Relaxed structures: TaSiC2

In TaSiC2, every Ta atom was replaced by Ti or Nb. Each began in the structure of TaSiC2, and the atoms and the lattice relaxed within its symmetry.

TiSiC2 (R3m), held on the lattice of TaSiC2, relaxed in PBEsol (VASP):
{"group": "R3m", "cell": {"a": 3.19, "c": 16.573}, "sites": [["C", "3a", 0, 0, 0.0054], ["C", "3a", 0, 0, 0.4932], ["Si", "3a", 0, 0, 0.3752], ["Ti", "3a", 0, 0, 0.8762]]}
